Monoclinic Hf2Ti2CrN4 from first principles

This crystal was built from Ti4VN4 (I4/m) by replacing V by Cr, then replacing 50% of the Ti by Hf in an ordered pattern.

How was it computed?
Structure relaxed by r2SCAN in our DFT code. Also run on that structure: the hybrid HSE06 (our DFT code). Relaxed separately: PBEsol (our DFT code).

Computing times, on virtual CPUs of a shared Intel Xeon server
Method | k-points | One run
r2SCAN (our DFT code) | 9×9×9 | 2.6 min on 6 CPUs
r2SCAN (VASP) | 9×9×9 | not given
PBEsol (our DFT code) | 9×9×9 | 2.5 min on 4 CPUs
r2SCAN (our DFT code, second run) | 9×9×9 | 8.3 min on 2 CPUs
HSE06 (our DFT code) | 9×9×9 | 8.8 min on 16 CPUs
HSE03 (our DFT code) | 9×9×9 | 9.1 min on 16 CPUs
HSE06 (VASP) | 5×5×5 | not given
PBEsol+DMFT (w2dynamics) | 10×10×10 | not given
One run is the wall time to compute the 9-atom cell from scratch, at fixed geometry with those k-points, plus any analysis of its bands, orbitals and charges, which differs between methods. DMFT's k-points and times are for primitive cells, which can have fewer atoms, and one run covers its bands and all the iterations of its loop.

r2SCAN tends to overstate a metal's moments. HSE06 tends to make a metal's bands too wide and its moments too large, so a GGA is often nearer to measurement. The density of states is a broadened average over interpolated bands, and can be 20% or more from the value at the Fermi level itself. The spins were started parallel, and another order may lie lower.

Where are the atoms?
Monoclinic, Cm (No. 8), with a = 9.607 Å, b = 4.407 Å, c = 6.785 Å, β = 134.9°
N 2a (0.299, 0, 0.197), 2a (0.706, 0, 0.799), 2a (0.901, 0, 0.605), 2a (0.097, 0, 0.394)
Ti 2a (0.610, 0, 0.421), 2a (0.192, 0, 0.799)
Hf 2a (0.394, 0, 0.594), 2a (0.805, 0, 0.195)
Cr 2a (0.997, 0, 0.995)

What does the calculation predict?
Property | Method and value
Formation energy (eV/atom) | r2SCAN gives −1.537, PBEsol gives −1.528
Spin moment per atom (μB) | r2SCAN gives 0.14, HSE06 gives 0.15, PBEsol gives 0.03
Volume per atom (Å³) | r2SCAN gives 11.31, PBEsol gives 10.88
Density of states within 0.4 eV of E_F (states/eV per atom) | r2SCAN gives 0.40, HSE06 gives 0.30, PBEsol gives 0.38

It has no band gap in r2SCAN, and the states at the Fermi level are mainly Ti d and Cr d. It has none in HSE06 or HSE03 either. Dynamical mean-field theory (PBEsol+DMFT in w2dynamics; U = 5.7 eV and J = 0.7 eV on Cr d; U = 4.6 eV and J = 0.57 eV on Ti d; a static U of 6 eV on N p) describes the paramagnet at 600 K. Such results depend on U and J, and some true Mott insulators stay metals. The paramagnet is a metal whose quasiparticles are damped, so its mass enhancement is rough. It has a mass enhancement of 1.9 and unscreened d moments of up to 1.1 μB.

What is known of its stability?
At 0 K, the machine-learned potential SevenNet-l3i5 finds no imaginary vibration in a supercell of 72 atoms.